Trigonal TaSiCSn from first principles

TaSiCSn was built from GeSiCSn (R3m; itself made from SiC by substitution) by replacing Ge by Pb, then replacing Pb by Ta.

rev-vdW-DF2: plane-wave DFT (VASP), gave the structure

Computing times, on virtual CPUs of a shared server
Method | k-points | One run
rev-vdW-DF2 (VASP) | 14×14×14 | 3.2 min on 1 CPU
One run is the wall time to compute the 4-atom cell from scratch, at fixed geometry with those k-points, plus any analysis of its bands, orbitals and charges, which differs between methods.

A machine-learned potential finds that this structure, once disturbed, distorts and gains at least 286 meV per atom. The density of states is a broadened average over interpolated bands, and can be 20% or more from the value at the Fermi level itself. The formation energy's elemental references include diamond-cubic C. The Fermi velocity is from interpolated bands, which at times puts it 10 to 20% too low.

The crystal is trigonal (R3m). Its primitive cell in POSCAR format:
TaSiCSn
1.0
1.5405 2.6682 0
-1.5405 2.6682 0
0 -1.7788 7.9152
C Si Ta Sn
1 1 1 1
Direct
0.9968 0.9968 0.9903
0.6364 0.6364 0.9092
0.5261 0.5261 0.5782
0.0908 0.0908 0.2723

Method | Formation energy (eV/atom) | Volume per atom (Å³) | Density of states at E_F (states/eV per atom) | Mean Fermi velocity (10⁵ m/s)
rev-vdW-DF2 | 0.388 | 16.27 | 0.55 | 4.6

It has no band gap in rev-vdW-DF2, and the states at the Fermi level are mainly Ta d.

In rev-vdW-DF2 it is unstable against its elements.